Relaxed structures: Ga2O3

A uniaxial stress strained Ga2O3 along [0001]. Positive strain is tensile. The atoms and the rest of the lattice relaxed, so that the only stress is the imposed one.

Ga2O3 (R-3), -2.4% uniaxial strain along [0001], relaxed in PBEsol:
{"group": "R-3", "cell": {"a": 5.056, "c": 13.57}, "sites": [["Ga", "3a", 0, 0, 0], ["Ga", "3b", 0, 0, 0.5], ["Ga", "6c", 0, 0, 0.2975], ["O", "18f", 0.0152, 0.7008, 0.5906]]}

Ga2O3 (R-3), -1.2% uniaxial strain along [0001], relaxed in PBEsol:
{"group": "R-3", "cell": {"a": 5.045, "c": 13.737}, "sites": [["Ga", "3a", 0, 0, 0], ["Ga", "3b", 0, 0, 0.5], ["Ga", "6c", 0, 0, 0.299], ["O", "18f", 0.015, 0.7013, 0.5909]]}

Ga2O3 (R-3), +1.2% uniaxial strain along [0001], relaxed in PBEsol:
{"group": "R-3", "cell": {"a": 5.025, "c": 14.071}, "sites": [["Ga", "3a", 0, 0, 0], ["Ga", "3b", 0, 0, 0.5], ["Ga", "6c", 0, 0, 0.3015], ["O", "18f", 0.0146, 0.702, 0.5917]]}

Ga2O3 (R-3), +2.4% uniaxial strain along [0001], relaxed in PBEsol:
{"group": "R-3", "cell": {"a": 5.016, "c": 14.238}, "sites": [["Ga", "3a", 0, 0, 0], ["Ga", "3b", 0, 0, 0.5], ["Ga", "6c", 0, 0, 0.3027], ["O", "18f", 0.0144, 0.7023, 0.5921]]}

Ga2O3 (R-3), +2.4% uniaxial strain along [0001], other dimensions held, relaxed in PBEsol:
{"group": "R-3", "cell": {"a": 5.034, "c": 14.238}, "sites": [["Ga", "3a", 0, 0, 0], ["Ga", "3b", 0, 0, 0.5], ["Ga", "6c", 0, 0, 0.3027], ["O", "18f", 0.0141, 0.7024, 0.5922]]}
